Relaxed structures: Mg3SnSe4

In Mg3SnSe4, one Sn atom in 5 was replaced by Cu or Pb. All runs used one cell of 40 atoms, in which the atoms and the lattice relaxed.

Cu substituting for Sn in Mg3SnSe4 (I-42m), 1 in 5, relaxed in r2SCAN:
{"group": "I-4", "cell": {"a": 13.554, "c": 12.122}, "sites": [["Cu", "2b", 0, 0, 0.5], ["Mg", "2a", 0, 0, 0], ["Mg", "2c", 0, 0.5, 0.25], ["Mg", "2d", 0, 0.5, 0.75], ["Mg", "8g", 0.0964, 0.1901, 0.7436], ["Mg", "8g", 0.0967, 0.198, 0.2619], ["Mg", "8g", 0.1038, 0.7094, 0.4956], ["Se", "8g", 0.0287, 0.3416, 0.6363], ["Se", "8g", 0.0473, 0.8571, 0.3834], ["Se", "8g", 0.0504, 0.8633, 0.8673], ["Se", "8g", 0.0667, 0.3522, 0.1386], ["Se", "8g", 0.2428, 0.2526, 0.8682], ["Sn", "8g", 0.0958, 0.6949, 0.9963]]}

Cu substituting for Sn in Mg3SnSe4 (I-42m), 1 in 5, relaxed in PBEsol:
{"group": "I-4", "cell": {"a": 13.494, "c": 12.1}, "sites": [["Cu", "2b", 0, 0, 0.5], ["Mg", "2a", 0, 0, 0], ["Mg", "2c", 0, 0.5, 0.25], ["Mg", "2d", 0, 0.5, 0.75], ["Mg", "8g", 0.0961, 0.1971, 0.2623], ["Mg", "8g", 0.0968, 0.1904, 0.743], ["Mg", "8g", 0.104, 0.7095, 0.4948], ["Se", "8g", 0.0296, 0.3423, 0.6347], ["Se", "8g", 0.0471, 0.8592, 0.3851], ["Se", "8g", 0.05, 0.8622, 0.8676], ["Se", "8g", 0.0658, 0.3514, 0.1383], ["Se", "8g", 0.2428, 0.2532, 0.8676], ["Sn", "8g", 0.0964, 0.695, 0.997]]}

Pb substituting for Sn in Mg3SnSe4 (I-42m), 1 in 5, relaxed in r2SCAN:
{"group": "I-4", "cell": {"a": 13.824, "c": 12.149}, "sites": [["Mg", "2a", 0, 0, 0], ["Mg", "2c", 0, 0.5, 0.25], ["Mg", "2d", 0, 0.5, 0.75], ["Mg", "8g", 0.0996, 0.2, 0.2494], ["Mg", "8g", 0.1, 0.6993, 0.5001], ["Mg", "8g", 0.1005, 0.2005, 0.7502], ["Pb", "2b", 0, 0, 0.5], ["Se", "8g", 0.0361, 0.3455, 0.6354], ["Se", "8g", 0.0448, 0.8642, 0.8641], ["Se", "8g", 0.0556, 0.8338, 0.3631], ["Se", "8g", 0.0628, 0.3545, 0.1346], ["Se", "8g", 0.2353, 0.7458, 0.6358], ["Sn", "8g", 0.1007, 0.7004, 0.9996]]}

Pb substituting for Sn in Mg3SnSe4 (I-42m), 1 in 5, relaxed in PBEsol:
{"group": "I-4", "cell": {"a": 13.76, "c": 12.136}, "sites": [["Mg", "2a", 0, 0, 0], ["Mg", "2c", 0, 0.5, 0.25], ["Mg", "2d", 0, 0.5, 0.75], ["Mg", "8g", 0.0997, 0.2001, 0.2493], ["Mg", "8g", 0.1001, 0.6993, 0.5001], ["Mg", "8g", 0.1003, 0.2004, 0.7503], ["Pb", "2b", 0, 0, 0.5], ["Se", "8g", 0.0367, 0.3457, 0.635], ["Se", "8g", 0.0452, 0.8634, 0.8648], ["Se", "8g", 0.0554, 0.8344, 0.3633], ["Se", "8g", 0.0621, 0.3543, 0.1341], ["Se", "8g", 0.2362, 0.746, 0.6352], ["Sn", "8g", 0.1007, 0.7003, 0.9995]]}
